Tetragonal ScYAl2O6 from first principles

This crystal was built from LaYAl2O6 (P4/mmm; itself made from LaAlO3 by substitution) by replacing La by Sc.

How was it computed?
The DFT code relaxed the cell in PBE, with the DFT code's soft PAW datasets, plane waves to 420 eV, Gaussian smearing of 0.1 eV. That geometry also served for r2SCAN. A copy was also relaxed with the machine-learned potential MACE-MPA-0.

Computing times, on virtual CPUs of a shared Intel Xeon (Granite Rapids) server
Method | k-points | One run
PBE | 8×8×4 | 28 s on 1 CPU
r2SCAN | 8×8×4 | 28 s on 1 CPU
MACE-MPA-0 | n/a | under 1 s on 1 CPU
One run is the wall time to compute the 10-atom cell from scratch, at fixed geometry with those k-points, plus any analysis of its bands, orbitals and charges, which differs between methods.

A machine-learned potential finds that this structure, once disturbed, distorts and gains at least 255 meV per atom.

What does the calculation predict?
Property | PBE | MACE-MPA-0 | r2SCAN
Band gap (eV) | 1.79 | n/a | 2.15
Formation energy (eV/atom) | −2.993 | −3.171 | n/a
Volume per atom (Å³) | 9.96 | 9.91 | n/a
Bulk modulus (GPa) | n/a | 203 | n/a
Harmonic-mean electron mass (m_e) | 0.718 | n/a | 0.775
Harmonic-mean hole mass (m_e) | 0.71 | n/a | 0.72

In PBE the gap is indirect; the valence edge is mainly O p; the conduction edge is mainly Sc d.

What is known of its stability?
At 0 K, MACE-MPA-0 finds it unstable, with imaginary vibration at the zone centre (down to 252i cm⁻¹).

Where are the atoms?
data_ScYAl2O6
_symmetry_space_group_name_H-M 'P4/mmm'
_symmetry_Int_Tables_number 123
_cell_length_a 3.68
_cell_length_b 3.68
_cell_length_c 7.357
_cell_angle_alpha 90
_cell_angle_beta 90
_cell_angle_gamma 90
loop_
_atom_site_label
_atom_site_fract_x
_atom_site_fract_y
_atom_site_fract_z
O1 0 0.5 0.2542
O2 0 0 0
O3 0 0 0.5
Al1 0 0 0.2538
Y1 0.5 0.5 0
Sc1 0.5 0.5 0.5

Al has 6 O at 1.81 to 1.87 Å.